Relaxed structures: TaB2

In TaB2, every Ta atom was replaced by Ti, Zr or Nb. Each began in the structure of TaB2, and the atoms and the lattice relaxed within its symmetry.

ZrB2 (P6/mmm), held on the lattice of TaB2, relaxed in PBEsol (VASP):
{"group": "P6/mmm", "cell": {"a": 3.087, "c": 3.289}, "sites": [["B", "2d", "1/3", "2/3", 0.5], ["Zr", "1a", 0, 0, 0]]}

ZrB2 (P6/mmm), held on the lattice of TaB2, relaxed in PBE (GPAW):
{"group": "P6/mmm", "cell": {"a": 3.099, "c": 3.33}, "sites": [["B", "2d", "1/3", "2/3", 0.5], ["Zr", "1a", 0, 0, 0]]}
